Relaxed structures: In2LuAlS6

In In2LuAlS6, a fraction x of the S atoms was replaced by Se. Every composition used one cell of 10 atoms with 6 of these sites, and the atoms and the lattice relaxed.

In2LuAlS6 (R3), relaxed in PBEsol:
{"group": "R3", "cell": {"a": 6.449, "c": 17.435}, "sites": [["Al", "3a", 0, 0, 0.2978], ["In", "3a", 0, 0, 0.5008], ["In", "3a", 0, 0, 0.9943], ["Lu", "3a", 0, 0, 0.793], ["S", "9b", 0.0016, 0.3651, 0.5584], ["S", "9b", 0.0057, 0.7122, 0.3858]]}

In2LuAlSe2S4 (P1), relaxed in PBEsol:
10
Lattice="3.2827 2.0588 5.9719 -3.2324 2.0442 5.9483 0.0128 -3.6687 5.8206" pbc="T T T"
Al 0.059 0.123 5.289
S 0.997 -1.493 6.819
S -1.843 0.095 6.832
Se 0.976 1.874 6.871
In -0.11 0.248 8.894
S -1.185 -1.868 9.826
Se 2.382 0.252 9.885
S -1.137 2.313 9.977
In -3.074 -1.586 11.683
Lu -0.006 0.335 14.082

In2LuAlSe2S4 (P1), relaxed in r2SCAN+SOC:
10
Lattice="3.3022 2.0725 6.0147 -3.2383 2.0516 5.9857 0.0139 -3.6963 5.8629" pbc="T T T"
Al 0.068 0.119 5.325
S 1.011 -1.513 6.854
S -1.849 0.102 6.879
Se 0.992 1.877 6.923
In -0.101 0.246 8.953
S -1.179 -1.873 9.904
Se 2.388 0.244 9.966
S -1.137 2.313 10.032
In -3.082 -1.6 11.767
Lu 0.01 0.332 14.176

In2LuAlSe4S2 (P1), relaxed in PBEsol:
10
Lattice="3.3435 1.7645 5.9557 -3.3773 1.7674 5.9731 -0.0139 -3.962 6.1025" pbc="T T T"
Al -0.061 -0.131 5.383
S 0.9 1.5 6.933
Se 1.021 -1.817 6.966
Se -2.024 -0.169 6.968
In 0.116 -0.233 9.036
Se -1.27 1.857 9.944
Se -1.226 -2.28 10.144
S 2.447 -0.269 10.08
In 3.186 -2.22 11.959
Lu 0.03 -0.337 14.319

In2LuAlSe4S2 (P1), relaxed in r2SCAN+SOC:
10
Lattice="3.3587 1.774 5.9972 -3.4043 1.7836 6.0193 -0.0143 -3.9748 6.1426" pbc="T T T"
Al -0.071 -0.124 5.421
Se 1.011 -1.821 7.021
Se -2.045 -0.163 7.012
S 0.91 1.519 6.971
In 0.108 -0.229 9.102
Se -1.268 1.866 10.036
S 2.447 -0.258 10.146
Se -1.234 -2.279 10.209
In 3.207 -2.225 12.044
Lu 0.014 -0.33 14.415

In2LuAlSe5S (P1), relaxed in PBEsol:
10
Lattice="3.4169 1.9573 6.0947 -3.3204 1.9776 6.0346 0.0659 -3.8454 6.0359" pbc="T T T"
Al 0.001 0.006 5.469
Se 1.064 -1.689 7.032
S -1.877 0.015 6.991
Se 1.005 1.754 7.037
In 0.093 0.08 9.095
Se -1.151 -2.069 10.086
Se -1.148 2.197 10.119
Se 2.529 0.024 10.189
In 0.14 3.841 12.012
Lu 0.158 0.172 14.365

In2LuAlSe5S (P1), relaxed in r2SCAN+SOC:
10
Lattice="3.4302 1.9647 6.137 -3.339 1.9888 6.0785 0.0665 -3.8681 6.0802" pbc="T T T"
Al -0.007 0.002 5.51
S -1.9 0.016 7.033
Se 1.066 -1.703 7.08
Se 1.014 1.759 7.084
In 0.096 0.08 9.156
Se -1.153 -2.064 10.171
Se -1.149 2.193 10.199
Se 2.532 0.025 10.257
In 0.136 3.863 12.095
Lu 0.154 0.159 14.471

In2LuAlSe6 (R3), relaxed in PBEsol:
{"group": "R3", "cell": {"a": 6.777, "c": 18.32}, "sites": [["Al", "3a", 0, 0, 0.7014], ["In", "3a", 0, 0, 0.0069], ["In", "3a", 0, 0, 0.5005], ["Lu", "3a", 0, 0, 0.2057], ["Se", "9b", 0.0316, 0.3358, 0.7753], ["Se", "9b", 0.0435, 0.6729, 0.2803]]}

In2LuAlSe6 (R3), relaxed in r2SCAN+SOC:
{"group": "R3", "cell": {"a": 6.812, "c": 18.446}, "sites": [["Al", "3a", 0, 0, 0.7014], ["In", "3a", 0, 0, 0.0069], ["In", "3a", 0, 0, 0.5007], ["Lu", "3a", 0, 0, 0.2059], ["Se", "9b", 0.03, 0.336, 0.7751], ["Se", "9b", 0.0423, 0.6717, 0.2804]]}
